TaTiPd2Cu2Al2 (P-4m2)

This crystal was built from HfTiPd2Cu2Al2 (P-4m2) by replacing Hf by Ta.

Structure relaxed by r2SCAN in our DFT code. Relaxed separately: PBEsol (our DFT code) and the machine-learned potential PET-MAD-S 1.6.

Computing times, on virtual CPUs of a shared AMD EPYC server
Method | k-points | One run
r2SCAN (our DFT code) | 8×8×6 | 76 s on 1 CPU
PBEsol (our DFT code) | 8×8×6 | 44 s on 1 CPU
SCAN (VASP) | 8×8×6 | not given
MS-PBEl (VASP) | 8×8×6 | not given
HSE06 (our DFT code) | 7×7×5 | 58 s on 4 CPUs
PET-MAD-S 1.6 | n/a | under 1 s on 1 CPU
One run is the wall time to compute the 8-atom cell from scratch, at fixed geometry with those k-points, plus any analysis of its bands, orbitals and charges, which differs between methods.

The resistivity is only the part that phonons cause in a perfect, ordered crystal, by the Boltzmann equation with harmonic phonons and no thermal expansion. In tests, half of 74 compounds measured 1.1 to 2 times r2SCAN's value, or 1.2 to 2.1 times PBEsol's, in part from their defects. A quarter measured more, carbides often several times as much, and a few about a third less than was computed. Spin-orbit coupling is left out, and can matter with Ta: in tests with Ta, W, Re, Ir and Pt, leaving it out put the resistivity 4 to 36% low. The mean over directions is the inverse of the mean conductivity, and is near a polycrystal's value.

The crystal is tetragonal (P-4m2). Its primitive cell in POSCAR format:
TaTiPd2Cu2Al2
1.0
4.339 0 0
0 4.339 0
0 0 6.1655
Al Ti Cu Pd Ta
2 1 2 2 1
Direct
0.5 0.5 0
0 0 0.5
0.5 0.5 0.5
0 0.5 0.7461
0.5 0 0.2539
0 0.5 0.252
0.5 0 0.748
0 0 0

At 0 K, r2SCAN finds no imaginary vibration in a supercell of 144 atoms.

Method | Formation energy (eV/atom) | Volume per atom (Å³) | Resistivity from phonons at 300 K (mean over directions), in μΩ cm | Bulk modulus (GPa)
r2SCAN | −0.445 | 14.51 | 34.4 | n/a
PBEsol | −0.438 | 14.33 | 37.3 | 174
PET-MAD-S 1.6 | −0.444 | 14.48 | n/a | 161

It has no band gap in r2SCAN. It has none in HSE06 either.